Relaxed structures: CdZnS2

Biaxial strain was applied to CdZnS2 in the (0001) plane. Positive strain is tensile. Indices refer to the conventional cell of the ordered crystal (P3m1). The atoms and the rest of the lattice relaxed, so that the only stress is the imposed one.

CdZnS2 (P3m1), relaxed in PBEsol (VASP):
{"group": "P3m1", "cell": {"a": 3.938, "c": 13.062}, "sites": [["Cd", "1b", "1/3", "2/3", 0.9939], ["Cd", "1c", "2/3", "1/3", 0.2627], ["S", "1a", 0, 0, 0.9174], ["S", "1b", "1/3", "2/3", 0.1853], ["S", "1b", "1/3", "2/3", 0.6865], ["S", "1c", "2/3", "1/3", 0.4552], ["Zn", "1a", 0, 0, 0.7402], ["Zn", "1b", "1/3", "2/3", 0.5089]]}

CdZnS2 (P3m1), relaxed in LDA (GPAW):
{"group": "P3m1", "cell": {"a": 3.88, "c": 12.891}, "sites": [["Cd", "1b", "1/3", "2/3", 0.9942], ["Cd", "1c", "2/3", "1/3", 0.263], ["S", "1a", 0, 0, 0.9173], ["S", "1b", "1/3", "2/3", 0.1852], ["S", "1b", "1/3", "2/3", 0.6864], ["S", "1c", "2/3", "1/3", 0.455], ["Zn", "1a", 0, 0, 0.7401], ["Zn", "1b", "1/3", "2/3", 0.5088]]}

CdZnS2 (P3m1), -0.5% biaxial strain in the (0001) plane, relaxed in PBEsol (VASP):
{"group": "P3m1", "cell": {"a": 3.918, "c": 13.11}, "sites": [["Cd", "1b", "1/3", "2/3", 0.9944], ["Cd", "1c", "2/3", "1/3", 0.2634], ["S", "1a", 0, 0, 0.9168], ["S", "1b", "1/3", "2/3", 0.1848], ["S", "1b", "1/3", "2/3", 0.6861], ["S", "1c", "2/3", "1/3", 0.4549], ["Zn", "1a", 0, 0, 0.7404], ["Zn", "1b", "1/3", "2/3", 0.5093]]}

CdZnS2 (P3m1), -0.5% biaxial strain in the (0001) plane, relaxed in LDA (GPAW):
{"group": "P3m1", "cell": {"a": 3.86, "c": 12.94}, "sites": [["Cd", "1b", "1/3", "2/3", 0.9947], ["Cd", "1c", "2/3", "1/3", 0.2636], ["S", "1a", 0, 0, 0.9167], ["S", "1b", "1/3", "2/3", 0.1847], ["S", "1b", "1/3", "2/3", 0.686], ["S", "1c", "2/3", "1/3", 0.4547], ["Zn", "1a", 0, 0, 0.7403], ["Zn", "1b", "1/3", "2/3", 0.5092]]}

CdZnS2 (P3m1), +0.5% biaxial strain in the (0001) plane, relaxed in PBEsol (VASP):
{"group": "P3m1", "cell": {"a": 3.957, "c": 13.012}, "sites": [["Cd", "1b", "1/3", "2/3", 0.9934], ["Cd", "1c", "2/3", "1/3", 0.2621], ["S", "1a", 0, 0, 0.918], ["S", "1b", "1/3", "2/3", 0.1857], ["S", "1b", "1/3", "2/3", 0.6869], ["S", "1c", "2/3", "1/3", 0.4555], ["Zn", "1a", 0, 0, 0.74], ["Zn", "1b", "1/3", "2/3", 0.5085]]}

CdZnS2 (P3m1), +0.5% biaxial strain in the (0001) plane, relaxed in LDA (GPAW):
{"group": "P3m1", "cell": {"a": 3.899, "c": 12.843}, "sites": [["Cd", "1b", "1/3", "2/3", 0.9937], ["Cd", "1c", "2/3", "1/3", 0.2623], ["S", "1a", 0, 0, 0.9179], ["S", "1b", "1/3", "2/3", 0.1856], ["S", "1b", "1/3", "2/3", 0.6868], ["S", "1c", "2/3", "1/3", 0.4553], ["Zn", "1a", 0, 0, 0.7399], ["Zn", "1b", "1/3", "2/3", 0.5084]]}

CdZnS2 (P3m1), +1% biaxial strain in the (0001) plane, relaxed in PBEsol (VASP):
{"group": "P3m1", "cell": {"a": 3.977, "c": 12.965}, "sites": [["Cd", "1b", "1/3", "2/3", 0.9929], ["Cd", "1c", "2/3", "1/3", 0.2615], ["S", "1a", 0, 0, 0.9185], ["S", "1b", "1/3", "2/3", 0.1861], ["S", "1b", "1/3", "2/3", 0.6873], ["S", "1c", "2/3", "1/3", 0.4557], ["Zn", "1a", 0, 0, 0.7398], ["Zn", "1b", "1/3", "2/3", 0.5082]]}

CdZnS2 (P3m1), +1% biaxial strain in the (0001) plane, relaxed in LDA (GPAW):
{"group": "P3m1", "cell": {"a": 3.918, "c": 12.795}, "sites": [["Cd", "1b", "1/3", "2/3", 0.9932], ["Cd", "1c", "2/3", "1/3", 0.2617], ["S", "1a", 0, 0, 0.9185], ["S", "1b", "1/3", "2/3", 0.186], ["S", "1b", "1/3", "2/3", 0.6872], ["S", "1c", "2/3", "1/3", 0.4556], ["Zn", "1a", 0, 0, 0.7397], ["Zn", "1b", "1/3", "2/3", 0.5081]]}

CdZnS2 (P3m1), +1% biaxial strain in the (0001) plane, other dimensions held, relaxed in PBEsol (VASP):
{"group": "P3m1", "cell": {"a": 3.977, "c": 13.062}, "sites": [["Cd", "1b", "1/3", "2/3", 0.9932], ["Cd", "1c", "2/3", "1/3", 0.2617], ["S", "1a", 0, 0, 0.9182], ["S", "1b", "1/3", "2/3", 0.1858], ["S", "1b", "1/3", "2/3", 0.687], ["S", "1c", "2/3", "1/3", 0.4553], ["Zn", "1a", 0, 0, 0.7402], ["Zn", "1b", "1/3", "2/3", 0.5086]]}

CdZnS2 (P3m1), +1% biaxial strain in the (0001) plane, other dimensions held, relaxed in LDA (GPAW):
{"group": "P3m1", "cell": {"a": 3.918, "c": 12.891}, "sites": [["Cd", "1b", "1/3", "2/3", 0.9935], ["Cd", "1c", "2/3", "1/3", 0.2619], ["S", "1a", 0, 0, 0.9182], ["S", "1b", "1/3", "2/3", 0.1857], ["S", "1b", "1/3", "2/3", 0.6869], ["S", "1c", "2/3", "1/3", 0.4551], ["Zn", "1a", 0, 0, 0.7402], ["Zn", "1b", "1/3", "2/3", 0.5085]]}
